Crystal record: W2ZrN3 (P3m1)

W2ZrN3 was modelled from W2MoN3 (P3m1; itself made from WN by substitution) by replacing Mo by Zr.

Structure relaxed by PBE in the program VASP. Also run on that structure: r2SCAN+D3(BJ)+SOC (our DFT code). Relaxed separately: the machine-learned potential PET-OMAD-S.

Computing times, on virtual CPUs of a shared Intel Xeon (Granite Rapids) server
Method | k-points | One run
PBE (VASP) | 12×12×2 | not given
r2SCAN+D3(BJ)+SOC (our DFT code) | 12×12×2 | 9.6 min on 2 CPUs
PET-OMAD-S | n/a | under 1 s on 1 CPU
One run is the wall time to compute the 12-atom cell from scratch, at fixed geometry with those k-points, plus any analysis of its bands, orbitals and charges, which differs between methods.

A machine-learned potential finds that this structure, once disturbed, distorts and gains at least 178 meV per atom. The density of states is a broadened average over interpolated bands, and can be 20% or more from the value at the Fermi level itself.

Property | PBE | r2SCAN+D3(BJ)+SOC | PET-OMAD-S
Formation energy (eV/atom) | −0.374 | n/a | −0.494
Volume per atom (Å³) | 13.00 | n/a | 12.58
Density of states within 0.4 eV of E_F (states/eV per atom) | 0.51 | 0.46 | n/a

It has no band gap in PBE, and the states at the Fermi level are mainly W d.

At 0 K, PET-OMAD-S finds almost no stiffness against one strain.

The crystal is trigonal (P3m1). Its primitive cell in extended XYZ format, in Å:
12
Lattice="3.1202 0 0 -1.5601 2.7022 0 0 0 18.5052" pbc="T T T"
N 1.56 0.901 0.097
N 0 0 3.158
N 1.56 0.901 6.374
N 0 0 9.399
N 1.56 0.901 12.596
N 0 0 15.592
Zr 0 0 5.249
Zr 0 0 11.481
W 1.56 0.901 2.065
W 1.56 0.901 8.304
W 1.56 0.901 14.532
W 0 0 17.558